Relaxed structures: Cd2HgF6

In Cd2HgF6, every Hg atom was replaced by Mg or Zn. Each began in the structure of Cd2HgF6, and the atoms and the lattice relaxed within its symmetry.

Cd2HgF6 (P-3m1), relaxed in WC (GPAW):
{"group": "P-3m1", "cell": {"a": 3.84, "c": 9.429}, "sites": [["Cd", "2d", "1/3", "2/3", 0.6625], ["F", "2c", 0, 0, 0.2578], ["F", "2d", "1/3", "2/3", 0.4175], ["F", "2d", "1/3", "2/3", 0.9088], ["Hg", "1a", 0, 0, 0]]}

Cd2HgF6 (P-3m1), relaxed in rSCAN (VASP):
{"group": "P-3m1", "cell": {"a": 3.849, "c": 9.446}, "sites": [["Cd", "2d", "1/3", "2/3", 0.6629], ["F", "2c", 0, 0, 0.2574], ["F", "2d", "1/3", "2/3", 0.4177], ["F", "2d", "1/3", "2/3", 0.9097], ["Hg", "1a", 0, 0, 0]]}

Cd2HgF6 (P-3m1), relaxed in LDA (SIESTA):
{"group": "P-3m1", "cell": {"a": 3.792, "c": 9.263}, "sites": [["Cd", "2d", "1/3", "2/3", 0.6634], ["F", "2c", 0, 0, 0.2569], ["F", "2d", "1/3", "2/3", 0.4171], ["F", "2d", "1/3", "2/3", 0.9102], ["Hg", "1a", 0, 0, 0]]}

Cd2MgF6 (P-3m1), unstable to distortion according to a learned potential, relaxed in WC (GPAW):
{"group": "P-3m1", "cell": {"a": 3.729, "c": 8.991}, "sites": [["Cd", "2d", "1/3", "2/3", 0.6772], ["F", "2c", 0, 0, 0.2288], ["F", "2d", "1/3", "2/3", 0.413], ["F", "2d", "1/3", "2/3", 0.9319], ["Mg", "1a", 0, 0, 0]]}

Cd2MgF6 (P-3m1), unstable to distortion according to a learned potential, relaxed in LDA (SIESTA):
{"group": "P-3m1", "cell": {"a": 3.68, "c": 8.915}, "sites": [["Cd", "2d", "1/3", "2/3", 0.6769], ["F", "2c", 0, 0, 0.2292], ["F", "2d", "1/3", "2/3", 0.4141], ["F", "2d", "1/3", "2/3", 0.9325], ["Mg", "1a", 0, 0, 0]]}

Cd2ZnF6 (P-3m1), unstable to distortion according to a learned potential, relaxed in WC (GPAW):
{"group": "P-3m1", "cell": {"a": 3.752, "c": 8.922}, "sites": [["Cd", "2d", "1/3", "2/3", 0.677], ["F", "2c", 0, 0, 0.2307], ["F", "2d", "1/3", "2/3", 0.4128], ["F", "2d", "1/3", "2/3", 0.9315], ["Zn", "1a", 0, 0, 0]]}

Cd2ZnF6 (P-3m1), unstable to distortion according to a learned potential, relaxed in rSCAN (VASP):
{"group": "P-3m1", "cell": {"a": 3.761, "c": 8.933}, "sites": [["Cd", "2d", "1/3", "2/3", 0.6772], ["F", "2c", 0, 0, 0.23], ["F", "2d", "1/3", "2/3", 0.4129], ["F", "2d", "1/3", "2/3", 0.9323], ["Zn", "1a", 0, 0, 0]]}

Cd2ZnF6 (P-3m1), unstable to distortion according to a learned potential, relaxed in LDA (SIESTA):
{"group": "P-3m1", "cell": {"a": 3.693, "c": 8.873}, "sites": [["Cd", "2d", "1/3", "2/3", 0.6768], ["F", "2c", 0, 0, 0.231], ["F", "2d", "1/3", "2/3", 0.414], ["F", "2d", "1/3", "2/3", 0.9322], ["Zn", "1a", 0, 0, 0]]}
